Relaxed structures: In3Sn5

In In3Sn5, every In atom was replaced by Mg, Zn or Ga. Each began in the structure of In3Sn5, and the atoms and the lattice relaxed within its symmetry.

In3Sn5 (Pmmm), relaxed in LDA (SIESTA):
{"group": "Pmmm", "cell": {"a": 4.486, "b": 4.493, "c": 10.2}, "sites": [["In", "1a", 0, 0, 0], ["In", "2r", 0, 0.5, 0.2466], ["Sn", "1c", 0, 0, 0.5], ["Sn", "1f", 0.5, 0.5, 0], ["Sn", "1h", 0.5, 0.5, 0.5], ["Sn", "2s", 0.5, 0, 0.2478]]}

Mg3Sn5 (Pmmm), relaxed in PBEsol (VASP) (doubtful: it relaxed to a cell whose proportions differ from the given one's by over 8%):
{"group": "Pmmm", "cell": {"a": 4.325, "b": 4.534, "c": 9.831}, "sites": [["Mg", "1a", 0, 0, 0], ["Mg", "2r", 0, 0.5, 0.2474], ["Sn", "1c", 0, 0, 0.5], ["Sn", "1f", 0.5, 0.5, 0], ["Sn", "1h", 0.5, 0.5, 0.5], ["Sn", "2s", 0.5, 0, 0.24]]}

Mg3Sn5 (Pmmm), relaxed in LDA (SIESTA):
{"group": "Pmmm", "cell": {"a": 4.32, "b": 4.498, "c": 9.778}, "sites": [["Mg", "1a", 0, 0, 0], ["Mg", "2r", 0, 0.5, 0.247], ["Sn", "1c", 0, 0, 0.5], ["Sn", "1f", 0.5, 0.5, 0], ["Sn", "1h", 0.5, 0.5, 0.5], ["Sn", "2s", 0.5, 0, 0.2396]]}

Zn3Sn5 (Pmmm), unstable to distortion according to a learned potential, relaxed in PBEsol (VASP):
{"group": "Pmmm", "cell": {"a": 4.102, "b": 5.151, "c": 8.492}, "sites": [["Sn", "1c", 0, 0, 0.5], ["Sn", "1f", 0.5, 0.5, 0], ["Sn", "1h", 0.5, 0.5, 0.5], ["Sn", "2s", 0.5, 0, 0.2266], ["Zn", "1a", 0, 0, 0], ["Zn", "2r", 0, 0.5, 0.245]]}

Zn3Sn5 (Pmmm), unstable to distortion according to a learned potential, relaxed in LDA (SIESTA):
{"group": "Pmmm", "cell": {"a": 4.043, "b": 5.065, "c": 8.49}, "sites": [["Sn", "1c", 0, 0, 0.5], ["Sn", "1f", 0.5, 0.5, 0], ["Sn", "1h", 0.5, 0.5, 0.5], ["Sn", "2s", 0.5, 0, 0.226], ["Zn", "1a", 0, 0, 0], ["Zn", "2r", 0, 0.5, 0.2431]]}

Ga3Sn5 (Pmmm), relaxed in PBEsol (VASP) (doubtful: it relaxed to a cell whose proportions differ from the given one's by over 8%):
{"group": "Pmmm", "cell": {"a": 3.879, "b": 4.913, "c": 9.773}, "sites": [["Ga", "1a", 0, 0, 0], ["Ga", "2r", 0, 0.5, 0.2478], ["Sn", "1c", 0, 0, 0.5], ["Sn", "1f", 0.5, 0.5, 0], ["Sn", "1h", 0.5, 0.5, 0.5], ["Sn", "2s", 0.5, 0, 0.2344]]}

Ga3Sn5 (Pmmm), relaxed in LDA (SIESTA):
{"group": "Pmmm", "cell": {"a": 3.871, "b": 4.892, "c": 9.726}, "sites": [["Ga", "1a", 0, 0, 0], ["Ga", "2r", 0, 0.5, 0.2473], ["Sn", "1c", 0, 0, 0.5], ["Sn", "1f", 0.5, 0.5, 0], ["Sn", "1h", 0.5, 0.5, 0.5], ["Sn", "2s", 0.5, 0, 0.2335]]}

Mg3Sn5 (Pmmm), held on the lattice of In3Sn5, relaxed in r2SCAN (VASP):
{"group": "Pmmm", "cell": {"a": 4.545, "b": 4.551, "c": 10.431}, "sites": [["Mg", "1a", 0, 0, 0], ["Mg", "2s", 0.5, 0, 0.2481], ["Sn", "1c", 0, 0, 0.5], ["Sn", "1f", 0.5, 0.5, 0], ["Sn", "1h", 0.5, 0.5, 0.5], ["Sn", "2r", 0, 0.5, 0.2353]]}

Mg3Sn5 (Pmmm), held on the lattice of In3Sn5, relaxed in PBEsol (VASP):
{"group": "Pmmm", "cell": {"a": 4.515, "b": 4.527, "c": 10.24}, "sites": [["Mg", "1a", 0, 0, 0], ["Mg", "2r", 0, 0.5, 0.2473], ["Sn", "1c", 0, 0, 0.5], ["Sn", "1f", 0.5, 0.5, 0], ["Sn", "1h", 0.5, 0.5, 0.5], ["Sn", "2s", 0.5, 0, 0.24]]}

Mg3Sn5 (Pmmm), held on the lattice of In3Sn5, relaxed in LDA (SIESTA):
{"group": "Pmmm", "cell": {"a": 4.486, "b": 4.493, "c": 10.2}, "sites": [["Mg", "1a", 0, 0, 0], ["Mg", "2r", 0, 0.5, 0.2467], ["Sn", "1c", 0, 0, 0.5], ["Sn", "1f", 0.5, 0.5, 0], ["Sn", "1h", 0.5, 0.5, 0.5], ["Sn", "2s", 0.5, 0, 0.2391]]}
